Relaxed structures: CsRbAgSb

Biaxial strain was applied to CsRbAgSb in the (001) plane. Positive strain is tensile. Indices refer to the conventional cell of the ordered crystal (Ama2). The atoms and the rest of the lattice relaxed, so that the only stress is the imposed one.

CsRbAgSb (Ama2), relaxed in PBEsol:
{"group": "Ama2", "cell": {"a": 6.573, "b": 8.369, "c": 11.192}, "sites": [["Ag", "4a", 0, 0, 0.3263], ["Cs", "4b", 0.25, 0.3475, 0.5007], ["Rb", "4b", 0.25, 0.3452, 0.1627], ["Sb", "4b", 0.25, 0.2483, 0.8337]]}

CsRbAgSb (Ama2), -1.5% biaxial strain in the (001) plane, relaxed in r2SCAN:
{"group": "Ama2", "cell": {"a": 6.62, "b": 8.359, "c": 11.444}, "sites": [["Ag", "4a", 0, 0, 0.3253], ["Cs", "4b", 0.25, 0.3447, 0.5009], ["Rb", "4b", 0.25, 0.3439, 0.1643], ["Sb", "4b", 0.25, 0.2468, 0.8329]]}

CsRbAgSb (Ama2), -1.5% biaxial strain in the (001) plane, relaxed in PBEsol:
{"group": "Ama2", "cell": {"a": 6.475, "b": 8.243, "c": 11.285}, "sites": [["Ag", "4a", 0, 0, 0.3255], ["Cs", "4b", 0.25, 0.3454, 0.5017], ["Rb", "4b", 0.25, 0.344, 0.163], ["Sb", "4b", 0.25, 0.2434, 0.8332]]}

CsRbAgSb (Ama2), +1.5% biaxial strain in the (001) plane, relaxed in r2SCAN:
{"group": "Ama2", "cell": {"a": 6.822, "b": 8.613, "c": 11.273}, "sites": [["Ag", "4a", 0, 0, 0.3271], ["Cs", "4b", 0.25, 0.3486, 0.499], ["Rb", "4b", 0.25, 0.3459, 0.1633], ["Sb", "4b", 0.25, 0.256, 0.8339]]}

CsRbAgSb (Ama2), +1.5% biaxial strain in the (001) plane, relaxed in PBEsol:
{"group": "Ama2", "cell": {"a": 6.672, "b": 8.494, "c": 11.115}, "sites": [["Ag", "4a", 0, 0, 0.3271], ["Cs", "4b", 0.25, 0.3489, 0.4999], ["Rb", "4b", 0.25, 0.3462, 0.1623], ["Sb", "4b", 0.25, 0.253, 0.8341]]}

CsRbAgSb (Ama2), +3% biaxial strain in the (001) plane, relaxed in r2SCAN:
{"group": "Ama2", "cell": {"a": 6.923, "b": 8.741, "c": 11.21}, "sites": [["Ag", "4a", 0, 0, 0.328], ["Cs", "4b", 0.25, 0.3497, 0.4984], ["Rb", "4b", 0.25, 0.3466, 0.1627], ["Sb", "4b", 0.25, 0.2605, 0.8344]]}

CsRbAgSb (Ama2), +3% biaxial strain in the (001) plane, relaxed in PBEsol:
{"group": "Ama2", "cell": {"a": 6.771, "b": 8.619, "c": 11.054}, "sites": [["Ag", "4a", 0, 0, 0.3279], ["Cs", "4b", 0.25, 0.3498, 0.4992], ["Rb", "4b", 0.25, 0.3472, 0.1617], ["Sb", "4b", 0.25, 0.2576, 0.8346]]}

CsRbAgSb (Ama2), +3% biaxial strain in the (001) plane, other dimensions held, relaxed in r2SCAN:
{"group": "Ama2", "cell": {"a": 6.923, "b": 8.741, "c": 11.35}, "sites": [["Ag", "4a", 0, 0, 0.3277], ["Cs", "4b", 0.25, 0.348, 0.4983], ["Rb", "4b", 0.25, 0.3446, 0.1633], ["Sb", "4b", 0.25, 0.2604, 0.8342]]}

CsRbAgSb (Ama2), +3% biaxial strain in the (001) plane, other dimensions held, relaxed in PBEsol:
{"group": "Ama2", "cell": {"a": 6.771, "b": 8.619, "c": 11.193}, "sites": [["Ag", "4a", 0, 0, 0.3276], ["Cs", "4b", 0.25, 0.3482, 0.4991], ["Rb", "4b", 0.25, 0.3454, 0.1623], ["Sb", "4b", 0.25, 0.2576, 0.8344]]}
